WIr2Cu (P4/mmm)

WIr2Cu was built from WIr2Al (P4/mmm; itself made from AlCu by substitution) by replacing Al by Cu.

We optimised the atoms and lattice with plane-wave PBEsol, keeping the symmetry. For comparison we relaxed it with the machine-learned potential PET-MAD-S 1.6.

Computing times, on virtual CPUs of a shared Intel Xeon (Granite Rapids) server
Method | k-points | Work | Runs | Total CPU time
PBEsol | 13×13×5 | 5 cells of 4 atoms, relaxed, some with phonons, elastic constants, plasma energy and resistivity | 129 | 15 h
r2SCAN | 13×13×5 | 5 cells of 4 atoms, relaxed, some with phonons, elastic constants and plasma energy | 78 | 2.7 h
PET-MAD-S 1.6 | n/a | 5 cells of 4 atoms, relaxed, some with phonons and elastic constants | 104 | 1 min
This crystal was computed as one of a series. A total includes any relaxation, mostly from another method's geometry, and further runs for band edges, spin states, other properties or references, whose cells and meshes can differ.

The plasma energy is the unscreened one, from the bands' slopes on the Fermi surface, which was sampled on a fine grid of its own, and not on the k-mesh. It is not the plasmon's energy, which is shifted by transitions between bands. Among metals that have been measured, Drude fits to optical data mostly come within 10% of such values for simple and noble metals. They are up to about 40% lower for transition metals and their compounds, and lower still for strongly correlated ones. The mean over directions is a root mean square. Spin-orbit coupling can matter with Ir and W: in tests on metals with 5d elements, it lowered the plasma energy by 5% typically and 17% at most. The resistivity is only the part that phonons cause in a perfect, ordered crystal, by the Boltzmann equation with harmonic phonons and no thermal expansion. In tests, half of 39 compounds measured 1.2 to 2 times PBEsol's, in part from their defects. A third measured more, carbides often several times as much, and a few somewhat less. Spin-orbit coupling is left out, and can matter with Ir or W: in tests with Ta, W, Re, Ir and Pt, leaving it out put the resistivity 4 to 36% low. The mean over directions is the inverse of the mean conductivity, and is near a polycrystal's value.

The crystal is tetragonal (P4/mmm). Its primitive cell in extended XYZ format, in Å:
4
Lattice="2.77 0 0 0 2.77 0 0 0 7.203" pbc="T T T"
Cu 0 0 0
W 0 0 3.601
Ir 1.385 1.385 1.752
Ir 1.385 1.385 5.451

Method | Formation energy (eV/atom) | Volume per atom (Å³) | Resistivity from phonons at 300 K (mean over directions), in μΩ cm | Drude plasma energy (mean over directions), in eV
PBEsol | −0.108 | 13.82 | 12.6 | 7.31
PET-MAD-S 1.6 | −0.142 | 14.04 | n/a | n/a

It has no band gap in PBEsol.

At 0 K, PBEsol finds no imaginary vibration in a supercell of 72 atoms.